Relaxed structures: CdSe

The crystal structure of CdSe was changed from wurtzite to NiAs type, zinc blende or Cmc21. The composition was held, and the atoms and the lattice relaxed within each structure's symmetry.

CdSe (P63/mmc), relaxed in SCAN (VASP):
{"group": "P6_3/mmc", "cell": {"a": 4.023, "c": 6.621}, "sites": [["Cd", "2a", 0, 0, 0], ["Se", "2c", "1/3", "2/3", 0.25]]}
